Relaxed structures: MgZnSi2N4

A uniaxial stress strained MgZnSi2N4 along [001]. Positive strain is tensile. Indices refer to the conventional cell of the ordered crystal (P21). The atoms and the rest of the lattice relaxed, so that the only stress is the imposed one.

MgZnSi2N4 (P21), -1.5% uniaxial strain along [001], relaxed in PBE (VASP):
{"group": "P2_1", "cell": {"a": 5.317, "b": 5.075, "c": 6.301, "beta": 90.0}, "sites": [["Mg", "2a", 0.0875, 0.0046, 0.6262], ["N", "2a", 0.0572, 0.6551, 0.096], ["N", "2a", 0.1095, 0.5886, 0.6526], ["N", "2a", 0.389, 0.0953, 0.1527], ["N", "2a", 0.4501, 0.1549, 0.5986], ["Si", "2a", 0.0703, 0.999, 0.1248], ["Si", "2a", 0.4272, 0.4992, 0.6262], ["Zn", "2a", 0.4143, 0.5012, 0.1224]]}

MgZnSi2N4 (P21), -3% uniaxial strain along [001], relaxed in PBE (VASP):
{"group": "P2_1", "cell": {"a": 5.344, "b": 5.091, "c": 6.205, "beta": 90.01}, "sites": [["Mg", "2a", 0.0898, 0.997, 0.3742], ["N", "2a", 0.0585, 0.344, 0.9029], ["N", "2a", 0.1114, 0.4107, 0.3485], ["N", "2a", 0.3871, 0.9043, 0.8481], ["N", "2a", 0.4487, 0.8441, 0.4005], ["Si", "2a", 0.0703, 0.0012, 0.8751], ["Si", "2a", 0.427, 0.5009, 0.3738], ["Zn", "2a", 0.4126, 0.4998, 0.8776]]}

MgZnSi2N4 (P21), -4.5% uniaxial strain along [001], relaxed in PBE (VASP):
{"group": "P2_1", "cell": {"a": 5.371, "b": 5.106, "c": 6.109, "beta": 90.03}, "sites": [["Mg", "2a", 0.0923, 0.9986, 0.3747], ["N", "2a", 0.0597, 0.3431, 0.9018], ["N", "2a", 0.1133, 0.4101, 0.3496], ["N", "2a", 0.3852, 0.9039, 0.8489], ["N", "2a", 0.4473, 0.8431, 0.3994], ["Si", "2a", 0.0702, 0.0014, 0.875], ["Si", "2a", 0.4269, 0.501, 0.3738], ["Zn", "2a", 0.4106, 0.5009, 0.8776]]}

MgZnSi2N4 (P21), -4.5% uniaxial strain along [001], other dimensions held, relaxed in PBE (VASP):
{"group": "P2_1", "cell": {"a": 5.29, "b": 5.059, "c": 6.109, "beta": 90.01}, "sites": [["Mg", "2a", 0.0904, 0.0013, 0.6258], ["N", "2a", 0.0596, 0.6561, 0.0982], ["N", "2a", 0.1105, 0.5909, 0.6502], ["N", "2a", 0.3879, 0.0969, 0.1507], ["N", "2a", 0.4474, 0.1561, 0.6005], ["Si", "2a", 0.071, 0.9987, 0.1249], ["Si", "2a", 0.4262, 0.4991, 0.6261], ["Zn", "2a", 0.4124, 0.4988, 0.1225]]}
